Relaxed structures: GeSiO4

In GeSiO4, a fraction x of the Ge atoms was replaced by Ti. Every composition used one cell of 12 atoms with 2 of these sites, and the atoms and the lattice relaxed.

GeSiO4 (C2221), relaxed in PBEsol+U (SIESTA):
{"group": "C222_1", "cell": {"a": 6.836, "b": 6.873, "c": 6.812}, "sites": [["Ge", "4b", 0, 0.3262, 0.25], ["O", "8c", 0.032, 0.1933, 0.4694], ["O", "8c", 0.202, 0.4804, 0.2041], ["Si", "4a", 0.1712, 0, 0.5]]}

TiGeSi2O8 (C2), relaxed in PBEsol (our DFT code):
{"group": "C2", "cell": {"a": 7.39, "b": 7.377, "c": 7.277, "beta": 90.88}, "sites": [["Ge", "2b", 0, 0.699, 0.5], ["O", "4c", 0.0653, 0.8307, 0.3137], ["O", "4c", 0.0724, 0.1691, 0.1928], ["O", "4c", 0.1795, 0.5563, 0.5613], ["O", "4c", 0.1803, 0.4425, 0.9138], ["Si", "4c", 0.197, 0.9996, 0.2604], ["Ti", "2a", 0, 0.3043, 0]]}

TiGeSi2O8 (C2), relaxed in PBEsol+U (SIESTA):
{"group": "C2", "cell": {"a": 7.038, "b": 7.04, "c": 6.88, "beta": 91.35}, "sites": [["Ge", "2a", 0, 0.6771, 0], ["O", "4c", 0.0352, 0.8115, 0.7871], ["O", "4c", 0.0383, 0.1878, 0.7194], ["O", "4c", 0.1961, 0.5243, 0.0437], ["O", "4c", 0.2057, 0.4739, 0.4409], ["Si", "4c", 0.1713, 0.9997, 0.7573], ["Ti", "2b", 0, 0.3285, 0.5]]}
